Relaxed structures: Bi2OS2

In Bi2OS2, a fraction x of the Bi atoms was replaced by Y. Every composition used one cell of 10 atoms with 4 of these sites, and the atoms and the lattice relaxed.

Bi2OS2 (Ibam), relaxed in mBEEF (VASP):
{"group": "Ibam", "cell": {"a": 6.923, "b": 11.319, "c": 5.737}, "sites": [["Bi", "8j", 0.2254, 0.0898, 0.5], ["O", "4a", 0, 0, 0.25], ["S", "8j", 0.1511, 0.3725, 0.5]]}

YBi3O2S4 (Cm), relaxed in PBEsol (our DFT code):
{"group": "Cm", "cell": {"a": 12.775, "b": 5.6, "c": 6.775, "beta": 122.01}, "sites": [["Bi", "2a", 0.1047, 0, 0.3311], ["Bi", "2a", 0.4016, 0, 0.1198], ["Bi", "2a", 0.4036, 0.5, 0.6821], ["O", "4b", 0.009, 0.2544, 0.003], ["S", "2a", 0.1283, 0.5, 0.4969], ["S", "2a", 0.1335, 0, 0.7819], ["S", "2a", 0.3506, 0.5, 0.195], ["S", "2a", 0.3574, 0, 0.5018], ["Y", "2a", 0.1023, 0.5, 0.8854]]}

YBi3O2S4 (Cm), relaxed in LDA (CP2K):
{"group": "Cm", "cell": {"a": 12.692, "b": 5.576, "c": 6.741, "beta": 121.78}, "sites": [["Bi", "2a", 0.1071, 0, 0.3338], ["Bi", "2a", 0.4003, 0, 0.118], ["Bi", "2a", 0.4025, 0.5, 0.6808], ["O", "4b", 0.0098, 0.2556, 0.0021], ["S", "2a", 0.1273, 0.5, 0.4983], ["S", "2a", 0.1338, 0, 0.7817], ["S", "2a", 0.3488, 0.5, 0.1942], ["S", "2a", 0.3578, 0, 0.5019], ["Y", "2a", 0.1028, 0.5, 0.887]]}

YBiOS2 (Ima2), relaxed in mBEEF (VASP):
{"group": "Ima2", "cell": {"a": 5.668, "b": 6.772, "c": 10.86}, "sites": [["Bi", "4b", 0.25, 0.223, 0.3429], ["O", "4a", 0, 0, 0.2344], ["S", "4b", 0.25, 0.1349, 0.6222], ["S", "4b", 0.25, 0.6561, 0.4003], ["Y", "4b", 0.25, 0.7175, 0.6503]]}

YBiOS2 (Ima2), relaxed in LDA (CP2K):
{"group": "Ima2", "cell": {"a": 5.549, "b": 6.629, "c": 10.701}, "sites": [["Bi", "4b", 0.25, 0.2237, 0.3488], ["O", "4a", 0, 0, 0.2336], ["S", "4b", 0.25, 0.134, 0.6196], ["S", "4b", 0.25, 0.6554, 0.3995], ["Y", "4b", 0.25, 0.7167, 0.6485]]}

Y3BiO2S4 (Cm), relaxed in PBEsol (our DFT code):
{"group": "Cm", "cell": {"a": 12.399, "b": 5.542, "c": 6.622, "beta": 121.58}, "sites": [["Bi", "2a", 0.3946, 0.5, 0.6679], ["O", "4b", 0.0064, 0.2544, 0.0139], ["S", "2a", 0.1366, 0.5, 0.5047], ["S", "2a", 0.146, 0, 0.7863], ["S", "2a", 0.353, 0.5, 0.2036], ["S", "2a", 0.3554, 0, 0.4947], ["Y", "2a", 0.1018, 0.5, 0.8886], ["Y", "2a", 0.102, 0, 0.3174], ["Y", "2a", 0.3977, 0, 0.1092]]}

Y3BiO2S4 (Cm), relaxed in LDA (CP2K):
{"group": "Cm", "cell": {"a": 12.276, "b": 5.494, "c": 6.565, "beta": 121.29}, "sites": [["Bi", "2a", 0.3921, 0.5, 0.663], ["O", "4b", 0.0077, 0.2557, 0.0171], ["S", "2a", 0.1347, 0.5, 0.5043], ["S", "2a", 0.147, 0, 0.7867], ["S", "2a", 0.3528, 0.5, 0.2022], ["S", "2a", 0.3558, 0, 0.4939], ["Y", "2a", 0.1024, 0.5, 0.8904], ["Y", "2a", 0.1026, 0, 0.3168], ["Y", "2a", 0.3972, 0, 0.1083]]}

Y2OS2 (Ibam), relaxed in PBEsol (our DFT code):
{"group": "Ibam", "cell": {"a": 6.506, "b": 10.504, "c": 5.511}, "sites": [["O", "4a", 0, 0, 0.25], ["S", "8j", 0.1423, 0.3558, 0.5], ["Y", "8j", 0.2141, 0.1032, 0.5]]}

Y2OS2 (Ibam), relaxed in mBEEF (VASP):
{"group": "Ibam", "cell": {"a": 6.605, "b": 10.548, "c": 5.626}, "sites": [["O", "4a", 0, 0, 0.25], ["S", "8j", 0.1411, 0.3543, 0.5], ["Y", "8j", 0.2142, 0.1014, 0.5]]}

Y2OS2 (Ibam), relaxed in LDA (CP2K):
{"group": "Ibam", "cell": {"a": 6.419, "b": 10.43, "c": 5.446}, "sites": [["O", "4a", 0, 0, 0.25], ["S", "8j", 0.1432, 0.3563, 0.5], ["Y", "8j", 0.2136, 0.1043, 0.5]]}
